Mg2CdHf3N6 (P31m)

This crystal was derived from ZnHfN2 (P3m1) by replacing Zn by Mg, then replacing 33.3% of the Mg by Cd in an ordered pattern.

Structure relaxed by HSE06 in our DFT code. Also run on that structure: RPA@r2SCAN (VASP). Relaxed separately: r2SCAN (our DFT code).

Computing times, on virtual CPUs of a shared AMD EPYC server
Method | k-points | One run
HSE06 (our DFT code) | 5×6×6 | 53 s on 6 CPUs
HSE06 (VASP) | 3×3×3 | not given
r2SCAN (our DFT code) | 5×6×6 | 63 s on 1 CPU
rSCAN (Quantum ESPRESSO) | 5×6×6 | not given
N12-SX (VASP) | 3×3×3 | not given
RPA@r2SCAN (VASP) | n/a | not given
One run is the wall time to compute the 12-atom cell from scratch, at fixed geometry with those k-points, plus any analysis of its bands, orbitals and charges, which differs between methods. Semilocal runs correct the energies, forces and stresses of HSE06 (VASP) and N12-SX (VASP) for a coarse k-mesh, and a single run's time leaves them out. The RPA's time for a cell covers about twenty starts of its program, on the primitive cell and several k-meshes, which count as one run.

The RPA's numerical error is about 5 meV per atom in a crystal with a clear gap and 15 in one without, or at times three times that, so it doesn't resolve smaller differences.

The crystal is trigonal (P31m). Its primitive cell in extended XYZ format, in Å:
12
Lattice="-5.5135 0 0 0 2.8359 4.9119 0 2.8359 -4.9119" pbc="T T T"
N -3.347 0 0
N -3.495 2.836 -1.637
N -3.495 2.836 1.637
N -1.126 1.843 -3.193
N -1.126 1.985 0
N -1.126 1.843 3.193
Cd -5.464 0 0
Mg -0.018 2.836 -1.637
Mg -0.018 2.836 1.637
Hf -2.488 0.96 1.663
Hf -2.488 3.752 0
Hf -2.488 0.96 -1.663

Hf has 6 N at 2.10 to 2.38 Å; Mg has 4 N at 2.04 to 2.15 Å; Cd has 4 N at 2.12 to 2.31 Å.

Property | HSE06 | r2SCAN | RPA@r2SCAN
Band gap (eV) | 3.41 | 2.76 | n/a
Formation energy (eV/atom) | −1.229 | −1.370 | −1.279
Volume per atom (Å³) | 12.80 | 12.82 | n/a
Harmonic-mean electron mass (m_e) | 0.727 | 0.802 | n/a
Harmonic-mean hole mass (m_e) | 0.51 | 0.53 | n/a

In HSE06 the gap is indirect; the valence edge is mainly N p.

At 0 K, the machine-learned potential SevenNet-l3i5 finds no imaginary vibration at the zone centre. In RPA@r2SCAN (VASP), at the HSE06 geometry, this crystal's energy of mixing from MgHfN2 and CdHfN2 in the P3m1 structure is 3.0 meV/atom. Between two structures, the frozen 4f shell of Hf can add up to 5 meV per atom for each 1% by which their volumes differ.